Relaxed structures: SrAg2Te2

Films of SrAg2Te2 were cut with (001), (010) or (110) faces. Each has the bulk's composition, and bare surfaces. Indices refer to the conventional cell of the ordered crystal (C2/c). The in-plane lattice was held at the bulk's, and all atoms relaxed.

SrAg2Te2 (C2/c), relaxed in r2SCAN+D3(BJ)-ATM:
{"group": "C2/c", "cell": {"a": 4.978, "b": 17.992, "c": 6.817, "beta": 91.63}, "sites": [["Ag", "8f", 0.25, 0.0608, 0.6361], ["Sr", "4e", 0, 0.3121, 0.75], ["Te", "4e", 0, 0.0691, 0.25], ["Te", "4e", 0, 0.3096, 0.25]]}

The (001) surface of SrAg2Te2 (C2/c), 10.1 Å film, relaxed in HSE06:
15
Lattice="5.089 0 0 -2.5445 8.9334 0 0 0 21.2235" pbc="T T F"
Te 0.297 1.182 6.594
Ag 1.379 7.857 6.603
Te 0.308 5.469 7.223
Sr 2.853 3.284 7.326
Ag -1.162 7.793 7.912
Ag -0.227 1.177 9.355
Te 3.117 3.041 10.612
Sr 0.572 5.561 10.612
Te -1.972 7.689 10.612
Ag 1.371 1.177 11.868
Ag 2.306 7.793 13.312
Sr 3.381 3.284 13.897
Te 0.837 5.469 14.001
Te 0.848 1.182 14.629
Ag -0.234 7.857 14.621

The (001) surface of SrAg2Te2 (C2/c), 10.1 Å film, relaxed in PBEsol:
15
Lattice="5.0314 0 0 -2.5157 8.8149 0 0 0 21.2235" pbc="T T F"
Te 0.382 1.177 6.639
Ag 1.328 7.859 6.86
Te 0.356 5.409 7.271
Sr 2.886 3.237 7.4
Ag -1.174 7.649 7.961
Ag -0.106 1.166 9.355
Te 3.082 2.891 10.612
Sr 0.566 5.455 10.612
Te -1.95 7.55 10.612
Ag 1.237 1.166 11.868
Ag 2.305 7.649 13.263
Sr 3.277 3.237 13.823
Te 0.776 5.409 13.953
Ag -0.197 7.859 14.364
Te 0.749 1.177 14.584

The (001) surface of SrAg2Te2 (C2/c), 10.1 Å film, relaxed in r2SCAN:
15
Lattice="5.0267 0 0 -2.5134 9.0315 0 0 0 21.2235" pbc="T T F"
Te 0.335 1.195 6.593
Ag 1.378 7.976 6.726
Te 0.331 5.545 7.225
Sr 2.849 3.318 7.332
Ag -1.124 7.89 7.933
Ag -0.165 1.18 9.355
Te 3.079 3.024 10.612
Sr 0.565 5.594 10.612
Te -1.948 7.758 10.612
Ag 1.296 1.18 11.868
Ag 2.255 7.89 13.291
Sr 3.308 3.318 13.892
Te 0.8 5.545 13.998
Ag -0.247 7.976 14.497
Te 0.796 1.195 14.63

The (001) surface of SrAg2Te2 (C2/c), 10.1 Å film, relaxed in r2SCAN+D3(BJ)-ATM:
15
Lattice="4.9777 0 0 -2.4888 8.9958 0 0 0 21.2235" pbc="T T F"
Te 0.379 1.207 6.583
Ag 1.438 7.937 6.731
Te 0.353 5.536 7.242
Sr 2.853 3.316 7.337
Ag -1.033 7.918 7.979
Ag -0.142 1.144 9.341
Te 3.049 2.969 10.612
Sr 0.56 5.527 10.612
Te -1.929 7.692 10.612
Ag 1.261 1.144 11.883
Ag 2.152 7.918 13.245
Sr 3.244 3.316 13.886
Te 0.766 5.536 13.981
Ag -0.318 7.937 14.492
Te 0.741 1.207 14.64

The (010) surface of SrAg2Te2 (C2/c), 8.8 Å film, relaxed in HSE06:
10
Lattice="6.9959 0.0202 0 -0.3317 5.0779 0 0 0 19.9793" pbc="T T F"
Te 5.247 0.015 6.393
Sr 1.749 0.005 7.017
Ag 5.94 1.411 8.59
Ag 4.223 3.697 8.59
Te 1.583 2.544 8.935
Te 5.081 2.554 11.044
Ag 2.442 1.401 11.389
Ag 0.725 3.687 11.389
Sr 5.247 0.015 12.962
Te 1.749 0.005 13.586

The (010) surface of SrAg2Te2 (C2/c), 8.8 Å film, relaxed in PBEsol:
10
Lattice="6.7703 0.0002 0 -0.3361 5.0201 0 0 0 19.9793" pbc="T T F"
Te 5.078 0 6.369
Sr 1.693 0 7.08
Ag 5.701 1.352 8.579
Ag 4.118 3.668 8.579
Te 1.525 2.51 8.995
Te 4.91 2.51 10.984
Ag 2.316 1.352 11.4
Ag 0.733 3.668 11.4
Sr 5.078 0 12.9
Te 1.693 0 13.611

The (010) surface of SrAg2Te2 (C2/c), 8.8 Å film, relaxed in r2SCAN:
10
Lattice="6.8964 0.0643 0 -0.2948 5.0182 0 0 0 19.9793" pbc="T T F"
Te 5.172 0.048 6.363
Sr 1.724 0.016 6.964
Ag 5.817 1.385 8.622
Ag 4.233 3.73 8.622
Te 1.577 2.525 8.908
Te 5.025 2.557 11.071
Ag 2.369 1.353 11.358
Ag 0.785 3.698 11.358
Sr 5.172 0.048 13.016
Te 1.724 0.016 13.617

The (010) surface of SrAg2Te2 (C2/c), 8.8 Å film, relaxed in r2SCAN+D3(BJ)-ATM:
10
Lattice="6.8161 0.135 0 -0.2396 4.9726 0 0 0 19.9793" pbc="T T F"
Te 5.112 0.101 6.377
Sr 1.704 0.034 6.927
Ag 5.769 1.405 8.658
Ag 4.216 3.77 8.658
Te 1.584 2.52 8.886
Te 4.992 2.588 11.093
Ag 2.361 1.338 11.322
Ag 0.808 3.702 11.322
Sr 5.112 0.101 13.053
Te 1.704 0.034 13.603

The (110) surface of SrAg2Te2 (C2/c), 9.7 Å film, relaxed in HSE06:
20
Lattice="6.9963 0.0052 0 -0.1663 9.2876 0 0 0 20.9014" pbc="T T F"
Te 2.241 1.687 6.503
Te 2.014 5.778 6.85
Sr 5.732 1.59 6.964
Ag 2.04 8.405 7.011
Ag 4.263 6.443 8.2
Ag 0.489 6.492 9.073
Sr 2.274 3.501 9.179
Te 5.713 3.872 9.257
Te 5.641 8.604 9.283
Ag 2.83 8.482 9.846
Ag 4.873 5.921 11.056
Te 2.157 1.244 11.644
Te 2.061 5.799 11.618
Sr 5.596 1.615 11.722
Ag 0.218 7.906 11.829
Ag 3.44 7.961 12.701
Sr 2.137 3.525 13.937
Ag 5.663 5.998 13.891
Te 5.689 8.625 14.052
Te 5.629 3.428 14.398

The (110) surface of SrAg2Te2 (C2/c), 9.7 Å film, relaxed in PBEsol:
20
Lattice="6.7703 0.0001 0 -0.1681 9.1653 0 0 0 20.9014" pbc="T T F"
Te 2.134 1.656 6.5
Sr 5.524 1.547 6.94
Te 1.877 5.702 6.884
Ag 1.918 8.309 7.213
Ag 4.055 6.403 8.266
Ag 0.428 6.413 9.138
Sr 2.186 3.427 9.178
Te 5.528 3.819 9.233
Te 5.427 8.543 9.302
Ag 2.638 8.266 9.943
Ag 4.805 5.942 10.959
Te 2.016 5.665 11.599
Te 2.083 1.224 11.668
Sr 5.425 1.616 11.724
Ag 0.245 7.795 11.763
Ag 3.388 7.805 12.636
Ag 5.525 5.899 13.688
Sr 2.087 3.495 13.961
Te 5.567 8.506 14.017
Te 5.477 3.386 14.401

The (110) surface of SrAg2Te2 (C2/c), 9.7 Å film, relaxed in r2SCAN:
20
Lattice="6.8964 0.0176 0 -0.1474 9.3734 0 0 0 20.9014" pbc="T T F"
Te 2.19 1.651 6.511
Te 1.945 5.838 6.848
Sr 5.646 1.595 6.929
Ag 1.969 8.473 7.15
Ag 4.099 6.627 8.269
Ag 0.488 6.606 9.109
Sr 2.224 3.53 9.164
Te 5.635 3.88 9.232
Te 5.549 8.729 9.286
Ag 2.701 8.573 9.919
Ag 4.917 5.977 10.983
Te 2.069 5.821 11.615
Te 2.131 1.297 11.67
Sr 5.542 1.647 11.737
Ag 0.234 7.927 11.793
Ag 3.519 7.924 12.633
Ag 5.649 6.077 13.751
Sr 2.12 3.582 13.973
Te 5.673 8.713 14.053
Te 5.576 3.526 14.39

The (110) surface of SrAg2Te2 (C2/c), 9.7 Å film, relaxed in r2SCAN+D3(BJ)-ATM:
20
Lattice="6.8161 0.0367 0 -0.1201 9.3331 0 0 0 20.9014" pbc="T T F"
Te 2.179 1.646 6.513
Te 1.939 5.803 6.848
Sr 5.597 1.601 6.917
Ag 1.966 8.432 7.159
Ag 4.104 6.574 8.27
Ag 0.481 6.556 9.114
Sr 2.209 3.511 9.168
Te 5.585 3.877 9.232
Te 5.501 8.723 9.288
Ag 2.672 8.515 9.915
Ag 4.898 5.994 10.986
Te 2.068 5.787 11.613
Te 2.105 1.299 11.669
Sr 5.48 1.666 11.733
Ag 0.272 7.917 11.787
Ag 3.465 7.936 12.631
Ag 5.603 6.078 13.743
Sr 2.092 3.575 13.984
Te 5.63 8.706 14.053
Te 5.511 3.53 14.388
